Tl2HSI (P4mm)

The starting structure is a calculated one from the Alexandria database (agm005001890).

r2SCAN: meta-GGA DFT (our DFT code), gave the structure
HSE06: hybrid DFT (VASP), relaxed for itself
PBEsol: plane-wave DFT (our DFT code), relaxed for itself

Computing times, on virtual CPUs of a shared AMD EPYC server
Method | k-points | One run
r2SCAN (our DFT code) | 4×4×6 | 20 s on 1 CPU
PBEsol (our DFT code) | 4×4×6 | 12 s on 1 CPU
r2SCAN+SOC (our DFT code) | 4×4×6 | 39 s on 1 CPU
HSE06 (VASP) | 3×3×4 | not given
RPA@r2SCAN (VASP) | n/a | not given
One run is the wall time to compute the 5-atom cell from scratch, at fixed geometry with those k-points, plus any analysis of its bands, orbitals and charges, which differs between methods. Semilocal runs correct the energies, forces and stresses of HSE06 (VASP) for a coarse k-mesh, and a single run's time leaves them out. The RPA's time for a cell covers about twenty starts of its program, on the primitive cell and several k-meshes, which count as one run.

Spin-orbit coupling is left out of the properties listed below, though the crystal holds I and Tl. The formation energy's elemental references include the I2 molecule and the S8 molecule. The HSE06 k-mesh is coarse, which can put its gap about 0.05 eV off.

The crystal is tetragonal (P4mm). Its primitive cell in JSON:
{"lattice_angstrom": [[5.9557, 0.0, 0.0], [0.0, 5.9557, 0.0], [0.0, 0.0, 4.231]], "species": ["H", "S", "I", "Tl", "Tl"], "fractional": [[0.0, 0.0, 0.4515], [0.0, 0.0, 0.7695], [0.5, 0.5, 0.5426], [0.5, 0.0, 0.0106], [0.0, 0.5, 0.0106]]}

Tl has 4 I at 3.58 to 3.73 and 2 S at 3.15 Å.

Property | r2SCAN | HSE06 | PBEsol
Band gap (eV) | 1.73 | 2.09 | 1.09
Formation energy (eV/atom) | −0.517 | −0.459 | −0.413
Volume per atom (Å³) | 30.01 | 31.51 | 27.86
Harmonic-mean electron mass (m_e) | 0.371 | 0.388 | 0.329
Harmonic-mean hole mass (m_e) | 0.44 | 0.43 | 0.32
Mean electronic permittivity | 5.79 | n/a | n/a

In r2SCAN the gap is indirect; the valence edge is mainly S p, Tl s and I p; the conduction edge is mainly Tl p. AK13 in the program VASP disagrees on the harmonic-mean electron mass, giving 0.592 m_e. The cohesive energies that follow leave out zero-point motion and spin-orbit coupling. Auxiliary-field quantum Monte Carlo (AFQMC, in our DFT code with VASP) gives a cohesive energy of 2.74 ± 0.09 eV/atom at the r2SCAN geometry, while PBEsol gives 2.74, r2SCAN gives 2.60, Hartree-Fock gives 1.53 and the RPA on Hartree-Fock's orbitals gives 2.46.

At 0 K, r2SCAN finds it unstable, with imaginary vibration at the zone centre (down to 49i cm⁻¹), though HSE06 finds no imaginary vibration at the zone centre. The RPA's numerical error is about 5 meV per atom in a crystal with a clear gap and 15 in one without, or at times three times that, so it doesn't resolve smaller differences. In RPA@r2SCAN (VASP), at the r2SCAN geometry, this crystal's formation energy from the elements is −0.528 eV/atom.